Relaxed structures: RbC2N3

Films of RbC2N3 were cut with (010) or (100) faces. Each has the bulk's composition, and bare surfaces. The in-plane lattice was held at the bulk's, and all atoms relaxed.

RbC2N3 (Pbcm), relaxed in PBEsol (GPAW) (doubtful):
{"group": "Pbcm", "cell": {"a": 8.548, "b": 6.502, "c": 7.601}, "sites": [["C", "4d", 0.1833, 0.2295, 0.25], ["C", "4d", 0.4362, 0.1444, 0.75], ["N", "4d", 0.0784, 0.1106, 0.25], ["N", "4d", 0.2848, 0.1231, 0.75], ["N", "4d", 0.4262, 0.642, 0.75], ["Rb", "4c", 0.1811, 0.75, 0]]}

The (010) surface of RbC2N3 (Pbcm), 9.8 Å film, relaxed in PBEsol (GPAW):
36
Lattice="7.6249 0 0 0 8.5447 0 0 0 21.3477" pbc="T T F"
N 1.906 3.531 6.617
N 1.906 5.996 6.597
N 5.719 8.052 6.639
C 1.906 4.71 6.681
C 5.719 7.086 7.315
Rb 0 1.539 7.454
Rb 3.812 1.539 7.454
C 1.906 6.91 7.491
N 5.719 3.681 7.831
C 5.719 4.856 7.935
N 5.719 6.128 8.194
N 1.906 7.861 8.205
N 5.719 0.687 9.808
N 1.906 2.444 9.799
C 1.906 3.737 9.962
N 1.906 4.912 9.985
C 5.719 1.577 10.588
Rb 0 6.99 10.674
Rb 3.812 6.99 10.674
C 1.906 1.577 10.76
C 5.719 3.737 11.385
N 5.719 4.912 11.363
N 1.906 0.687 11.54
N 5.719 2.444 11.548
N 5.719 7.861 13.142
N 1.906 6.128 13.153
C 1.906 4.856 13.413
N 1.906 3.681 13.516
Rb 0 1.539 13.893
Rb 3.812 1.539 13.893
C 5.719 6.91 13.856
C 1.906 7.086 14.033
N 5.719 3.531 14.73
C 5.719 4.71 14.666
N 1.906 8.052 14.709
N 5.719 5.996 14.751

The (100) surface of RbC2N3 (Pbcm), 8.6 Å film, relaxed in PBEsol (GPAW):
24
Lattice="6.5063 0 0 0 7.6249 0 0 0 20.2292" pbc="T T F"
N 3.674 1.906 6.588
N 6.086 5.719 6.588
C 4.577 1.906 7.345
C 5.182 5.719 7.345
Rb 1.627 0 7.556
Rb 1.627 3.812 7.556
N 5.639 1.906 8.109
N 4.121 5.719 8.109
C 5.522 1.906 9.41
C 4.237 5.719 9.41
N 2.276 1.906 9.642
N 0.977 5.719 9.642
N 5.529 1.906 10.587
N 4.231 5.719 10.587
C 2.269 1.906 10.819
C 0.984 5.719 10.819
N 2.386 1.906 12.12
N 0.867 5.719 12.12
Rb 4.88 0 12.673
Rb 4.88 3.812 12.673
C 1.324 1.906 12.884
C 1.929 5.719 12.884
N 0.42 1.906 13.641
N 2.833 5.719 13.641
